Computed properties of Ni7Ir (P4/mmm)

Ni7Ir was modelled from Fe7Ir (P4/mmm) by replacing Fe by Co, then replacing Co by Ni.

How was it computed?
Our DFT code relaxed the cell in PBEsol, with our DFT code's soft PAW datasets, plane waves to 420 eV, Gaussian smearing of 0.1 eV. That geometry also served for the hybrid HSE06 (our DFT code) and MGGAC (VASP). A copy was also relaxed with the machine-learned potential SevenNet-0.

Computing times, on virtual CPUs of a shared AMD EPYC server
Method | k-points | One run
PBEsol (our DFT code) | 10×10×7 | 58 s on 1 CPU
MGGAC (VASP) | 10×10×7 | not given
r2SCAN (VASP) | 10×10×7 | not given
HSE06 (our DFT code) | 8×8×6 | 2.7 min on 12 CPUs
SevenNet-0 | n/a | under 1 s on 1 CPU
PBEsol+DMFT (w2dynamics) | 10×10×8 | not given
One run is the wall time to compute the 8-atom cell from scratch, at fixed geometry with those k-points, plus any analysis of its bands, orbitals and charges, which differs between methods. DMFT's k-points and times are for primitive cells, which can have fewer atoms, and one run covers its bands and all the iterations of its loop.

A machine-learned potential finds that this structure, once disturbed, distorts and gains at least 82 meV per atom. HSE06 tends to make a metal's bands too wide and its moments too large, so a GGA is often nearer to measurement. MGGAC is a meta-GGA whose exchange comes from a model hole and depends on the kinetic energy density alone. The density of states is a broadened average over interpolated bands, and can be 20% or more from the value at the Fermi level itself. Bulk Ni7Ir was computed with parallel spins. At its relaxed geometry under PBEsol, one antiparallel start ends within 15 meV per magnetic atom, so the true order is left open.

Where are the atoms?
The crystal is tetragonal, P4/mmm (No. 123), with a = 4.170 Å, c = 5.067 Å. Its sites are Ni 1a (0, 0, 0), 1b (0, 0, 1/2), 1c (1/2, 1/2, 0), 4i (0, 1/2, 0.243); Ir 1d (1/2, 1/2, 1/2).

What does the calculation predict?
Property | PBEsol | HSE06 | SevenNet-0 | MGGAC
Formation energy (eV/atom) | 0.111 | n/a | 0.070 | n/a
Spin moment per atom (μB) | 0.46 | 0.88 | n/a | 0.68
Volume per atom (Å³) | 11.02 | n/a | 11.44 | n/a
Density of states at E_F (states/eV per atom) | 1.60 | 0.33 | n/a | 1.18
Highest phonon at Γ (cm⁻¹) | 292 | n/a | 268 | n/a

It has no band gap in PBEsol, and the states at the Fermi level are mainly Ni d. It has none in HSE06 either. Dynamical mean-field theory (PBEsol+DMFT in w2dynamics; U = 8.5 eV and J = 0.93 eV on Ni d) describes the paramagnet at 600 K. Such results depend on U and J. The paramagnet is a Fermi liquid. It has a mass enhancement of 2.0 and no large unscreened d moment.

What is known of its stability?
At 0 K, PBEsol finds it unstable against strain. In PBEsol it is unstable against its elements.